Relaxed structures: Cd2Zn6SeS5Te2

Biaxial strain was applied to Cd2Zn6SeS5Te2 in the (001) plane. Positive strain is tensile. Indices refer to the conventional cell of the ordered crystal (Cmm2). The atoms and the rest of the lattice relaxed, so that the only stress is the imposed one.

Cd2Zn6SeS5Te2 (Cmm2), -1% biaxial strain in the (001) plane, relaxed in PBE (VASP):
{"group": "Cmm2", "cell": {"a": 8.084, "b": 8.109, "c": 11.729}, "sites": [["Cd", "4d", 0.2439, 0.5, 0.7537], ["S", "2b", 0, 0.5, 0.8938], ["S", "4c", 0.25, 0.25, 0.1177], ["S", "4c", 0.25, 0.25, 0.6201], ["Se", "2a", 0, 0, 0.8932], ["Te", "2a", 0, 0, 0.3695], ["Te", "2b", 0, 0.5, 0.3691], ["Zn", "4d", 0.2489, 0, 0.2277], ["Zn", "4e", 0, 0.2494, 0.5103], ["Zn", "4e", 0, 0.258, 0.0078]]}

Cd2Zn6SeS5Te2 (Cmm2), +1% biaxial strain in the (001) plane, relaxed in PBE (VASP):
{"group": "Cmm2", "cell": {"a": 8.247, "b": 8.273, "c": 11.453}, "sites": [["Cd", "4d", 0.2441, 0, 0.2462], ["S", "2a", 0, 0, 0.1061], ["S", "4c", 0.25, 0.25, 0.3795], ["S", "4c", 0.25, 0.25, 0.8829], ["Se", "2b", 0, 0.5, 0.1065], ["Te", "2a", 0, 0, 0.6309], ["Te", "2b", 0, 0.5, 0.6304], ["Zn", "4d", 0.2487, 0.5, 0.7728], ["Zn", "4e", 0, 0.2421, 0.9925], ["Zn", "4e", 0, 0.2506, 0.4892]]}

Cd2Zn6SeS5Te2 (Cmm2), +2% biaxial strain in the (001) plane, relaxed in PBE (VASP):
{"group": "Cmm2", "cell": {"a": 8.329, "b": 8.354, "c": 11.308}, "sites": [["Cd", "4d", 0.244, 0, 0.2459], ["S", "2a", 0, 0, 0.1058], ["S", "4c", 0.25, 0.25, 0.3793], ["S", "4c", 0.25, 0.25, 0.8832], ["Se", "2b", 0, 0.5, 0.1063], ["Te", "2a", 0, 0, 0.631], ["Te", "2b", 0, 0.5, 0.6307], ["Zn", "4d", 0.249, 0.5, 0.7732], ["Zn", "4e", 0, 0.2422, 0.9924], ["Zn", "4e", 0, 0.2506, 0.4891]]}

Cd2Zn6SeS5Te2 (Cmm2), +2% biaxial strain in the (001) plane, other dimensions held, relaxed in PBE (VASP):
{"group": "Cmm2", "cell": {"a": 8.329, "b": 8.354, "c": 11.593}, "sites": [["Cd", "4d", 0.2442, 0, 0.2461], ["S", "2a", 0, 0, 0.1064], ["S", "4c", 0.25, 0.25, 0.3793], ["S", "4c", 0.25, 0.25, 0.8828], ["Se", "2b", 0, 0.5, 0.107], ["Te", "2a", 0, 0, 0.6307], ["Te", "2b", 0, 0.5, 0.6304], ["Zn", "4d", 0.249, 0.5, 0.7723], ["Zn", "4e", 0, 0.2421, 0.9928], ["Zn", "4e", 0, 0.2506, 0.4894]]}
